Relaxed structures from a DFT study of Er on Ti's site in TiO2 (I41/amd)

They can include metastable forms and reference structures, such as a clean host or a free molecule. Learned potentials proposed many of the starting structures, and made any amorphous part.

A periodic cell (ErO48Ti23, charge +1), relaxed in HSE06:
72
Lattice="0 0 9.58 -7.5551 7.5551 0 -9.4438 -1.8888 4.79" pbc="T T T"
Ti -3.81 2.824 1.216
Ti -7.524 6.595 1.158
O -5.691 2.853 1.615
O -9.416 6.65 1.569
O -11.308 6.616 3.134
O -7.528 6.676 3.144
O -3.862 2.84 3.22
O -7.583 2.886 3.181
Ti -9.492 2.839 3.549
Ti -9.401 6.606 3.545
Ti -5.594 -1.019 3.557
Ti -5.731 2.885 3.571
O -9.381 0.944 3.814
O -5.649 0.925 3.943
O -9.447 4.803 3.917
O -1.936 0.971 4.032
O -13.206 4.684 3.985
O -5.697 4.735 3.998
O -9.439 2.984 5.445
O -9.293 -1.056 5.457
O -5.583 -0.964 5.515
O -13.218 2.809 5.548
O -5.654 2.809 5.532
O -9.434 6.637 5.54
Ti -5.423 0.914 5.791
Ti -1.782 0.954 5.925
Ti -9.451 4.774 5.944
Ti -13.204 4.683 5.968
Ti -5.678 4.682 5.992
Er -9.37 0.973 6.075
O -15.075 4.698 6.398
O -11.336 4.731 6.387
O -7.557 4.72 6.389
O -11.446 0.943 6.517
O -3.727 0.933 6.486
O -7.165 0.864 6.73
O -6.077 1.011 7.698
O -13.216 4.722 7.949
O -9.461 4.701 7.935
O -1.799 0.932 8.018
O -5.677 4.652 7.953
O -9.504 0.933 8.266
Ti -3.504 0.937 8.421
Ti -11.474 0.97 8.439
Ti -15.088 4.72 8.362
Ti -11.33 4.728 8.359
Ti -7.575 4.73 8.35
O -7.553 6.545 8.731
Ti -7.78 0.949 8.751
O -3.819 2.785 8.784
O -11.393 2.851 8.808
O -11.36 6.643 8.759
O -7.521 -0.963 8.874
O -7.612 2.826 8.873
O -11.323 4.748 10.334
O -3.757 0.943 10.357
O -11.38 0.956 10.419
O -15.091 4.673 10.372
O -7.536 4.736 10.361
O -7.588 0.933 10.546
Ti -7.491 -1.071 10.8
Ti -11.35 2.856 10.771
Ti -7.579 2.925 10.819
Ti -11.299 6.604 10.755
O -9.418 -0.993 11.156
O -5.633 -0.971 11.169
O -13.239 2.845 11.188
O -9.474 2.905 11.157
O -11.359 2.809 12.747
O -7.492 -1.034 12.751
Ti -9.312 -0.929 13.157
Ti -13.247 2.792 13.152

A periodic cell (ErO48Ti23, charge -1), relaxed in HSE06:
72
Lattice="0 0 9.58 -7.5551 7.5551 0 -9.4438 -1.8888 4.79" pbc="T T T"
Ti -7.543 6.564 1.149
Ti -3.823 2.843 1.246
O -5.686 2.84 1.641
O -9.44 6.606 1.592
O -7.541 6.669 3.141
O -7.578 2.864 3.162
O -11.337 6.649 3.169
O -3.863 2.832 3.27
Ti -9.455 2.84 3.517
Ti -5.659 -0.939 3.598
Ti -5.687 2.82 3.631
Ti -9.433 6.626 3.556
O -9.438 0.943 3.753
O -9.431 4.807 3.916
O -5.721 0.932 4.041
O -1.919 0.969 4.023
O -13.216 4.721 4.015
O -5.707 4.728 4.018
O -9.437 -1.1 5.417
O -9.484 2.988 5.417
O -9.454 6.632 5.544
O -5.652 -0.949 5.577
O -13.248 2.84 5.577
O -5.664 2.829 5.593
Ti -9.453 4.767 5.936
Er -9.443 0.943 5.987
Ti -5.619 0.933 6.04
Ti -1.881 0.951 5.988
Ti -13.22 4.721 5.988
Ti -5.668 4.719 5.986
O -3.756 0.948 6.43
O -15.104 4.706 6.398
O -7.56 4.726 6.38
O -11.34 4.756 6.4
O -7.4 0.942 6.559
O -11.487 0.967 6.558
O -1.862 0.902 7.947
O -9.454 4.654 7.931
O -13.22 4.715 7.961
O -5.659 4.67 7.956
O -5.576 0.931 8.058
O -9.44 0.939 8.223
Ti -7.567 4.701 8.345
Ti -3.763 0.956 8.42
Ti -15.115 4.715 8.378
Ti -11.328 4.73 8.377
Ti -11.355 0.95 8.456
Ti -7.553 0.936 8.459
O -7.544 6.522 8.704
O -7.5 -0.964 8.818
O -7.512 2.808 8.817
O -3.711 2.845 8.834
O -11.373 2.851 8.818
O -11.279 6.603 8.809
O -7.555 4.702 10.334
O -7.519 0.932 10.432
O -3.785 0.949 10.385
O -11.377 0.958 10.429
O -15.099 4.708 10.36
O -11.355 4.737 10.359
Ti -7.531 -0.966 10.779
Ti -7.56 2.826 10.779
Ti -11.354 2.856 10.776
Ti -11.328 6.613 10.778
O -9.43 -0.98 11.123
O -9.457 2.876 11.125
O -5.651 -0.953 11.197
O -13.236 2.853 11.195
O -7.535 -0.997 12.737
O -11.351 2.877 12.736
Ti -9.438 -0.964 13.096
Ti -13.23 2.829 13.177

A periodic cell (ErO48Ti23, net moment 1 μB), relaxed in HSE06:
72
Lattice="0 0 9.58 -7.5551 7.5551 0 -9.4438 -1.8888 4.79" pbc="T T T"
Ti -7.541 6.549 1.183
Ti -3.837 2.848 1.257
O -9.441 6.626 1.601
O -5.705 2.846 1.665
O -7.546 6.684 3.145
O -7.613 2.766 3.192
O -11.335 6.661 3.177
O -3.864 2.84 3.274
Ti -9.464 3.069 3.495
Ti -5.651 -0.937 3.611
O -9.443 0.943 3.601
Ti -5.683 2.804 3.649
Ti -9.439 6.723 3.558
O -9.422 4.858 3.905
O -1.919 0.996 4.033
O -13.215 4.721 4.016
O -5.741 4.715 4.021
O -5.697 0.927 4.056
O -9.409 -1.119 5.392
O -9.489 3.005 5.393
O -9.462 6.643 5.549
O -5.653 -0.952 5.588
O -13.252 2.842 5.587
O -5.644 2.824 5.607
Er -9.444 0.942 5.945
Ti -1.875 0.978 6.004
Ti -13.221 4.721 5.996
Ti -5.665 4.716 5.992
Ti -9.456 4.784 5.97
Ti -5.608 0.928 6.052
O -15.104 4.693 6.411
O -7.559 4.71 6.389
O -11.34 4.762 6.41
O -7.405 0.939 6.546
O -3.739 0.935 6.451
O -11.485 0.971 6.545
O -9.452 4.635 7.933
O -1.828 1.005 7.979
O -13.22 4.715 7.974
O -5.662 4.66 7.966
O -5.576 0.924 8.061
O -9.443 0.939 8.175
Ti -7.562 4.608 8.346
Ti -7.558 0.901 8.438
Ti -11.353 0.989 8.439
Ti -3.767 0.97 8.435
Ti -15.109 4.696 8.387
Ti -11.334 4.75 8.385
O -7.567 6.47 8.691
O -7.502 -0.97 8.823
O -7.512 2.78 8.826
O -3.736 2.848 8.847
O -11.371 2.857 8.822
O -11.244 6.616 8.811
O -7.543 4.69 10.338
O -7.553 0.921 10.429
O -11.346 0.969 10.427
O -3.806 0.954 10.397
O -15.079 4.697 10.365
O -11.375 4.746 10.363
Ti -7.524 -0.966 10.778
Ti -7.568 2.801 10.794
Ti -11.36 2.856 10.778
Ti -11.331 6.616 10.783
O -9.426 -1.062 11.117
O -9.461 2.956 11.118
O -5.658 -0.958 11.213
O -13.229 2.855 11.213
O -7.553 -0.948 12.758
O -11.334 2.831 12.757
Ti -9.425 -1.187 13.073
Ti -13.239 2.827 13.191

A periodic cell (ErO48Ti23, charge +2, net moment 1 μB), relaxed in HSE06:
72
Lattice="0 0 9.58 -7.5551 7.5551 0 -9.4438 -1.8888 4.79" pbc="T T T"
Ti -3.914 2.829 1.204
Ti -7.528 6.387 1.238
O -9.399 6.785 1.574
O -5.742 2.834 1.655
O -11.322 6.646 3.121
O -7.627 2.81 3.162
O -7.543 6.667 3.184
O -3.914 2.86 3.313
Ti -9.485 3.003 3.514
Ti -9.438 6.695 3.546
Ti -5.63 -0.985 3.578
Ti -5.751 2.801 3.654
O -9.498 0.834 3.842
O -9.472 4.818 3.886
O -5.737 0.9 4.01
O -1.927 0.986 4.019
O -13.229 4.698 4.003
O -5.756 4.697 4.052
O -9.352 3.03 5.438
O -5.491 -1.001 5.54
O -9.474 6.646 5.528
O -13.228 2.81 5.573
O -5.822 2.78 5.613
O -8.109 -0.612 5.693
Ti -5.495 0.874 5.954
Ti -1.887 0.961 5.97
Er -9.651 1.075 5.988
Ti -13.188 4.684 5.989
Ti -5.693 4.664 6.006
Ti -9.456 4.823 5.984
O -7.513 0.381 6.276
O -3.761 0.969 6.366
O -15.094 4.643 6.424
O -11.312 4.664 6.414
O -7.568 4.811 6.454
O -11.594 0.812 6.563
O -1.923 0.901 7.923
O -5.747 0.972 7.854
O -13.215 4.695 7.963
O -5.702 4.744 8.003
O -9.441 4.789 7.971
O -9.419 0.957 8.162
Ti -3.823 0.953 8.387
Ti -15.097 4.674 8.384
Ti -11.341 4.736 8.392
Ti -7.571 4.69 8.373
Ti -11.51 0.971 8.487
Ti -7.651 0.897 8.57
O -7.498 -0.987 8.801
O -11.364 2.845 8.813
O -3.817 2.827 8.809
O -7.56 2.859 8.805
O -11.361 6.62 8.766
O -7.538 6.814 9.022
O -3.896 0.943 10.315
O -7.56 0.919 10.401
O -11.397 0.961 10.42
O -15.081 4.675 10.372
O -11.305 4.743 10.36
O -7.611 4.679 10.402
Ti -11.284 6.63 10.741
Ti -7.416 -1.08 10.759
Ti -7.601 2.77 10.81
Ti -11.374 2.859 10.783
O -9.439 -0.961 11.088
O -5.619 -0.979 11.148
O -9.482 2.854 11.145
O -13.266 2.805 11.201
O -7.512 -1.017 12.664
O -11.362 2.849 12.752
Ti -9.426 -0.888 12.906
Ti -13.253 2.829 13.173

A periodic cell (ErO48Ti23, charge +3), relaxed in DD-RSH-CAM:
72
Lattice="0 0 9.58 -7.5551 7.5551 0 -9.4438 -1.8888 4.79" pbc="T T T"
Ti -3.862 2.845 1.222
Ti -7.518 6.27 1.238
O -9.37 6.739 1.545
O -5.734 2.793 1.667
O -11.306 6.741 3.122
O -7.522 6.666 3.128
O -7.681 2.736 3.174
O -3.959 2.839 3.288
Ti -9.499 3.295 3.433
Ti -9.413 6.85 3.483
Ti -5.6 -0.96 3.59
Ti -5.82 2.796 3.641
O -9.442 4.986 3.783
O -1.858 1.073 4.002
O -13.171 4.712 4.009
O -5.78 4.689 4.019
O -5.763 0.909 4.052
O -9.375 0.424 4.196
O -9.446 -0.493 5.119
O -9.457 3.177 5.3
O -5.632 -0.962 5.547
O -9.477 6.705 5.481
O -13.281 2.832 5.569
O -5.729 2.806 5.589
Ti -5.629 0.899 5.995
Ti -1.943 1.015 5.974
Ti -13.22 4.715 5.966
Ti -5.657 4.678 5.99
Ti -9.478 4.929 5.99
Er -9.455 1.403 6.31
O -3.76 0.949 6.421
O -15.131 4.729 6.364
O -11.337 4.785 6.405
O -7.556 4.786 6.438
O -7.415 0.84 6.608
O -11.515 0.975 6.617
O -1.806 0.895 7.895
O -13.227 4.68 7.932
O -9.451 4.673 7.897
O -5.676 4.622 7.976
O -5.517 0.952 8.059
Ti -7.546 4.562 8.327
Ti -3.667 0.968 8.423
Ti -15.094 4.659 8.368
Ti -11.352 4.76 8.371
Ti -7.269 0.837 8.482
Ti -11.66 1.026 8.506
O -9.438 0.963 8.485
O -7.473 -0.996 8.801
O -7.609 2.734 8.798
O -3.671 2.841 8.847
O -11.349 2.856 8.809
O -11.262 6.616 8.795
O -7.54 6.466 8.876
O -3.779 0.958 10.349
O -15.046 4.663 10.321
O -11.317 4.749 10.343
O -7.448 0.855 10.433
O -11.465 0.986 10.443
O -7.561 4.574 10.41
Ti -7.419 -1.06 10.739
Ti -11.296 6.63 10.746
Ti -7.594 2.65 10.811
Ti -11.368 2.88 10.782
O -9.404 -1.094 11.047
O -9.48 2.849 11.124
O -5.611 -0.993 11.187
O -13.245 2.853 11.226
O -7.529 -1.096 12.689
O -11.317 2.866 12.741
Ti -9.372 -1.357 12.825
Ti -13.23 2.826 13.184

A periodic cell (ErO48Ti23, charge +1), relaxed in DD-RSH-CAM:
72
Lattice="0 0 9.58 -7.5551 7.5551 0 -9.4438 -1.8888 4.79" pbc="T T T"
Ti -3.819 2.829 1.216
Ti -7.523 6.586 1.159
O -5.691 2.845 1.623
O -9.415 6.637 1.585
O -11.309 6.615 3.126
O -7.529 6.668 3.135
O -3.865 2.845 3.217
O -7.58 2.884 3.173
Ti -9.481 2.834 3.539
Ti -9.403 6.597 3.548
Ti -5.596 -1.015 3.557
Ti -5.725 2.881 3.577
O -9.38 0.945 3.818
O -9.446 4.8 3.931
O -5.645 0.924 3.957
O -1.937 0.97 4.048
O -13.206 4.688 3.995
O -5.699 4.734 4.008
O -9.309 -1.067 5.445
O -9.434 2.988 5.431
O -5.579 -0.962 5.505
O -13.23 2.813 5.54
O -5.647 2.812 5.524
O -9.431 6.639 5.537
Ti -5.428 0.915 5.799
Ti -1.782 0.95 5.933
Ti -9.446 4.778 5.946
Ti -13.203 4.687 5.968
Ti -5.671 4.687 5.994
Er -9.397 0.965 6.054
O -15.075 4.701 6.409
O -11.334 4.728 6.397
O -7.552 4.719 6.404
O -3.734 0.934 6.507
O -11.462 0.95 6.533
O -7.18 0.869 6.715
O -6.108 1.004 7.68
O -5.672 4.649 7.944
O -13.215 4.73 7.94
O -9.459 4.701 7.924
O -1.789 0.932 8.008
O -9.511 0.935 8.241
Ti -3.486 0.94 8.431
Ti -11.476 0.971 8.448
Ti -15.092 4.716 8.361
Ti -11.329 4.728 8.36
Ti -7.573 4.733 8.354
Ti -7.793 0.948 8.737
O -7.542 6.543 8.741
O -3.802 2.791 8.796
O -11.393 2.851 8.819
O -11.344 6.644 8.773
O -7.536 -0.966 8.879
O -7.617 2.825 8.884
O -3.755 0.942 10.349
O -11.326 4.748 10.324
O -11.379 0.956 10.411
O -15.081 4.676 10.364
O -7.531 4.729 10.357
O -7.585 0.932 10.525
Ti -7.489 -1.065 10.794
Ti -11.349 2.858 10.772
Ti -7.577 2.921 10.819
Ti -11.298 6.601 10.759
O -9.414 -0.993 11.165
O -5.632 -0.97 11.174
O -13.234 2.843 11.199
O -9.472 2.902 11.163
O -7.493 -1.024 12.739
O -11.354 2.821 12.736
Ti -9.311 -0.923 13.153
Ti -13.24 2.798 13.153

A periodic cell (ErO48Ti23, charge -1), relaxed in DD-RSH-CAM:
72
Lattice="0 0 9.58 -7.5551 7.5551 0 -9.4438 -1.8888 4.79" pbc="T T T"
Ti -7.544 6.561 1.146
Ti -3.825 2.842 1.249
O -9.441 6.607 1.6
O -5.687 2.838 1.65
O -7.542 6.664 3.129
O -7.578 2.862 3.152
O -11.337 6.648 3.159
O -3.867 2.833 3.262
Ti -9.454 2.841 3.515
Ti -5.659 -0.938 3.599
Ti -5.688 2.821 3.632
Ti -9.434 6.628 3.555
O -9.439 0.944 3.753
O -9.434 4.813 3.924
O -1.917 0.97 4.033
O -13.217 4.721 4.024
O -5.705 4.728 4.028
O -5.717 0.932 4.053
O -9.435 -1.107 5.404
O -9.479 2.994 5.405
O -9.451 6.633 5.535
O -5.651 -0.949 5.569
O -13.247 2.84 5.568
O -5.665 2.83 5.584
Ti -9.452 4.77 5.933
Er -9.443 0.943 5.988
Ti -5.616 0.934 6.043
Ti -1.881 0.952 5.988
Ti -13.22 4.722 5.988
Ti -5.667 4.72 5.987
O -3.755 0.948 6.439
O -15.104 4.705 6.407
O -7.559 4.725 6.388
O -11.34 4.752 6.408
O -7.393 0.939 6.572
O -11.494 0.965 6.57
O -1.862 0.906 7.938
O -9.454 4.661 7.92
O -5.659 4.673 7.947
O -5.571 0.933 8.05
O -13.221 4.717 7.952
O -9.44 0.94 8.223
Ti -7.566 4.7 8.344
Ti -3.761 0.955 8.42
Ti -15.116 4.715 8.377
Ti -11.327 4.73 8.376
Ti -7.552 0.936 8.461
Ti -11.355 0.95 8.458
O -7.546 6.518 8.712
O -7.506 -0.964 8.828
O -7.517 2.808 8.827
O -3.718 2.845 8.846
O -11.372 2.851 8.827
O -11.283 6.604 8.819
O -15.098 4.708 10.349
O -11.353 4.736 10.348
O -7.556 4.7 10.325
O -7.518 0.931 10.422
O -3.784 0.947 10.376
O -11.377 0.958 10.419
Ti -7.532 -0.966 10.778
Ti -7.561 2.826 10.779
Ti -11.354 2.856 10.776
Ti -11.329 6.612 10.778
O -9.429 -0.982 11.133
O -9.457 2.876 11.135
O -5.651 -0.954 11.207
O -13.235 2.851 11.206
O -7.535 -0.993 12.728
O -11.351 2.874 12.727
Ti -9.437 -0.964 13.094
Ti -13.23 2.829 13.178

A periodic cell (ErO48Ti23, net moment 1 μB), relaxed in DD-RSH-CAM:
72
Lattice="0 0 9.58 -7.5551 7.5551 0 -9.4438 -1.8888 4.79" pbc="T T T"
Ti -7.541 6.546 1.187
Ti -3.836 2.845 1.253
O -9.443 6.627 1.612
O -5.703 2.836 1.667
O -7.546 6.678 3.135
O -7.608 2.798 3.178
O -11.338 6.665 3.168
O -3.86 2.838 3.262
Ti -9.461 3.082 3.495
Ti -5.654 -0.938 3.611
O -9.443 0.945 3.637
Ti -5.674 2.811 3.643
Ti -9.442 6.722 3.557
O -9.429 4.862 3.911
O -1.917 0.995 4.041
O -13.217 4.722 4.028
O -5.727 4.719 4.031
O -5.709 0.93 4.061
O -9.414 -1.122 5.385
O -9.48 3.005 5.386
O -9.461 6.64 5.542
O -5.648 -0.952 5.577
O -13.251 2.841 5.576
O -5.646 2.824 5.59
Er -9.445 0.94 5.964
Ti -5.606 0.929 6.049
Ti -1.876 0.972 6.004
Ti -13.22 4.721 5.996
Ti -5.661 4.716 5.992
Ti -9.456 4.784 5.975
O -15.103 4.695 6.421
O -7.556 4.708 6.401
O -11.339 4.757 6.42
O -3.739 0.945 6.453
O -7.401 0.934 6.553
O -11.489 0.967 6.55
O -9.453 4.645 7.924
O -5.582 0.929 8.05
O -1.836 0.974 7.964
O -13.221 4.718 7.964
O -5.661 4.659 7.956
O -9.443 0.939 8.166
Ti -7.559 4.611 8.346
Ti -7.568 0.904 8.439
Ti -11.342 0.987 8.437
Ti -3.776 0.966 8.43
Ti -15.108 4.699 8.388
Ti -11.336 4.746 8.387
O -7.563 6.47 8.698
O -7.506 -0.967 8.834
O -7.518 2.783 8.834
O -11.372 2.855 8.834
O -11.261 6.613 8.822
O -3.728 2.848 8.852
O -7.541 4.69 10.332
O -7.552 0.921 10.418
O -11.344 0.967 10.415
O -3.803 0.951 10.38
O -15.079 4.697 10.356
O -11.371 4.745 10.355
Ti -7.526 -0.967 10.779
Ti -7.565 2.805 10.794
Ti -11.358 2.857 10.779
Ti -11.334 6.616 10.783
O -9.426 -1.057 11.132
O -9.459 2.95 11.134
O -5.66 -0.954 11.222
O -13.226 2.849 11.222
O -7.555 -0.961 12.748
O -11.332 2.845 12.746
Ti -9.429 -1.195 13.073
Ti -13.236 2.828 13.191

A periodic cell (ErO48Ti23, charge +2, net moment 1 μB), relaxed in HSE06:
72
Lattice="0 0 9.58 -7.5551 7.5551 0 -9.4438 -1.8888 4.79" pbc="T T T"
Ti -3.92 2.824 1.171
Ti -7.546 6.377 1.265
O -5.744 2.836 1.639
O -9.438 6.663 1.611
O -7.629 2.839 3.137
O -11.345 6.655 3.142
O -7.546 6.687 3.181
O -3.928 2.87 3.323
Ti -9.508 3.001 3.531
Ti -5.642 -0.984 3.588
Ti -9.468 6.683 3.551
Ti -5.761 2.785 3.654
O -9.479 0.942 3.843
O -9.474 4.82 3.894
O -5.739 0.906 4
O -1.952 0.98 4.007
O -13.242 4.697 4.006
O -5.759 4.691 4.044
O -9.405 3.027 5.447
O -5.519 -0.996 5.545
O -9.446 6.64 5.54
O -13.214 2.812 5.567
O -5.784 2.772 5.605
O -8.044 -0.512 5.809
Ti -5.455 0.885 5.952
Ti -1.852 0.953 5.96
Er -9.671 1.073 6.007
Ti -13.196 4.683 5.991
Ti -5.683 4.674 5.995
Ti -9.457 4.822 5.989
O -7.474 0.555 6.278
O -3.73 0.936 6.356
O -15.093 4.595 6.436
O -11.319 4.687 6.415
O -7.564 4.726 6.403
O -11.612 0.8 6.559
O -5.688 0.931 7.865
O -1.91 0.981 7.898
O -13.208 4.679 7.968
O -9.42 4.787 7.96
O -5.714 4.771 7.993
O -9.405 0.88 8.168
Ti -7.567 4.468 8.307
Ti -3.82 0.933 8.384
Ti -15.1 4.641 8.372
Ti -11.342 4.724 8.38
Ti -11.553 0.955 8.481
Ti -7.653 0.802 8.562
O -7.535 2.749 8.72
O -7.455 -1.024 8.803
O -11.328 2.833 8.794
O -3.835 2.83 8.81
O -11.315 6.61 8.769
O -7.588 7.254 9.31
O -7.594 4.668 10.248
O -3.89 0.928 10.315
O -11.346 4.727 10.348
O -7.562 0.91 10.404
O -11.395 0.962 10.407
O -15.101 4.66 10.381
Ti -11.306 6.609 10.744
Ti -7.435 -1.097 10.781
Ti -7.605 2.761 10.82
Ti -11.373 2.853 10.767
O -9.424 -0.967 11.064
O -9.479 2.871 11.135
O -5.628 -1.003 11.157
O -13.266 2.795 11.199
O -7.519 -0.985 12.672
O -11.367 2.857 12.74
Ti -9.438 -0.772 12.913
Ti -13.255 2.836 13.17

A periodic cell (ErO48Ti23, charge +2, net moment 1 μB), relaxed in DD-RSH-CAM:
72
Lattice="0 0 9.58 -7.5551 7.5551 0 -9.4438 -1.8888 4.79" pbc="T T T"
Ti -3.919 2.821 1.171
Ti -7.551 6.37 1.26
O -5.739 2.83 1.642
O -9.443 6.64 1.615
O -7.622 2.846 3.124
O -11.35 6.646 3.131
O -7.549 6.676 3.165
O -3.928 2.867 3.317
Ti -9.505 3.013 3.519
Ti -9.473 6.681 3.546
Ti -5.644 -0.981 3.586
Ti -5.752 2.786 3.652
O -9.481 0.952 3.854
O -9.47 4.825 3.888
O -5.713 0.906 4.007
O -1.959 0.973 4.017
O -13.256 4.697 4.011
O -5.752 4.693 4.052
O -9.422 3.053 5.425
O -5.534 -0.994 5.535
O -9.442 6.641 5.528
O -13.211 2.811 5.556
O -5.763 2.772 5.593
O -8.036 -0.481 5.847
Ti -5.452 0.882 5.956
Ti -1.856 0.954 5.967
Er -9.671 1.106 6.014
Ti -13.202 4.682 5.988
Ti -5.677 4.674 5.99
Ti -9.459 4.83 5.987
O -7.465 0.592 6.288
O -3.729 0.931 6.373
O -15.099 4.592 6.444
O -11.327 4.701 6.419
O -7.561 4.713 6.401
O -11.616 0.807 6.572
O -5.677 0.92 7.866
O -1.906 0.981 7.893
O -9.42 4.749 7.939
O -13.213 4.692 7.956
O -5.714 4.736 7.98
O -9.399 0.888 8.169
Ti -7.564 4.434 8.292
Ti -3.814 0.93 8.391
Ti -15.106 4.645 8.373
Ti -11.353 4.721 8.377
Ti -11.561 0.95 8.486
Ti -7.648 0.801 8.56
O -7.532 2.731 8.731
O -7.477 -1.029 8.823
O -11.354 2.829 8.801
O -3.826 2.826 8.822
O -11.309 6.604 8.776
O -7.578 7.29 9.334
O -7.593 4.664 10.221
O -3.882 0.922 10.312
O -11.347 4.722 10.333
O -7.555 0.91 10.394
O -11.397 0.958 10.399
O -15.099 4.66 10.376
Ti -11.312 6.598 10.745
Ti -7.441 -1.096 10.786
Ti -11.37 2.847 10.765
Ti -7.601 2.759 10.818
O -9.429 -0.964 11.087
O -9.476 2.869 11.135
O -5.635 -1.014 11.166
O -13.263 2.799 11.21
O -7.525 -0.961 12.671
O -11.365 2.871 12.727
Ti -9.442 -0.757 12.925
Ti -13.251 2.835 13.168
